Relaxed structures: TiMo2Si6

Films of TiMo2Si6 with (001) faces were cut to different thicknesses. Each has the bulk's composition, and bare surfaces. Indices refer to the conventional cell of the ordered crystal (C222). On the hexagonal axes of the simpler crystal in which Ti and Mo aren't told apart, (001) is of the type {0001}. The in-plane lattice was held at the bulk's, and all atoms relaxed.

The (001) surface of TiMo2Si6 (C222), 6.5 Å film, relaxed in PBE:
9
Lattice="4.6814 0.0004 0 -2.3187 4.0668 0 0 0 17.3081" pbc="T T F"
Si -0.051 1.363 6.435
Si 2.414 2.705 6.435
Mo 2.341 0 6.634
Si 3.599 0.629 8.654
Ti 1.181 2.034 8.654
Si -1.236 3.438 8.654
Mo -1.159 2.033 10.674
Si 1.209 0.63 10.873
Si 1.154 3.437 10.873

The (001) surface of TiMo2Si6 (C222), 13.0 Å film, relaxed in PBE:
18
Lattice="4.6814 0.0004 0 -2.3187 4.0668 0 0 0 23.8004" pbc="T T F"
Si -0.04 1.373 6.416
Si 2.403 2.695 6.416
Mo 2.341 0 6.647
Si 3.606 0.639 8.641
Ti 1.181 2.034 8.637
Si -1.243 3.428 8.641
Si 1.157 0.652 10.804
Mo -1.159 2.033 10.815
Si 1.206 3.415 10.804
Mo 2.341 0 12.986
Si -0.007 1.328 12.997
Si 2.369 2.739 12.997
Si 3.594 0.618 15.159
Ti 1.181 2.034 15.163
Si -1.232 3.449 15.159
Mo -1.159 2.033 17.153
Si 1.212 0.645 17.385
Si 1.15 3.422 17.385

The (001) surface of TiMo2Si6 (C222), 19.5 Å film, relaxed in PBE:
27
Lattice="4.6814 0.0004 0 -2.3187 4.0668 0 0 0 30.2927" pbc="T T F"
Si -0.039 1.372 6.418
Si 2.401 2.696 6.418
Mo 2.341 0 6.65
Si 3.607 0.641 8.641
Ti 1.181 2.034 8.638
Si -1.245 3.426 8.641
Si 1.161 0.65 10.802
Mo -1.159 2.033 10.82
Si 1.202 3.417 10.802
Mo 2.341 0 12.996
Si 0 1.323 12.991
Si 2.363 2.745 12.991
Si 3.582 0.639 15.146
Ti 1.181 2.034 15.146
Si -1.22 3.428 15.146
Si 1.149 0.655 17.302
Mo -1.159 2.033 17.296
Si 1.214 3.412 17.302
Mo 2.341 0 19.473
Si -0.01 1.33 19.491
Si 2.373 2.737 19.491
Si 3.593 0.616 21.651
Ti 1.181 2.034 21.654
Si -1.23 3.451 21.651
Mo -1.159 2.033 23.642
Si 1.211 0.646 23.875
Si 1.152 3.421 23.875
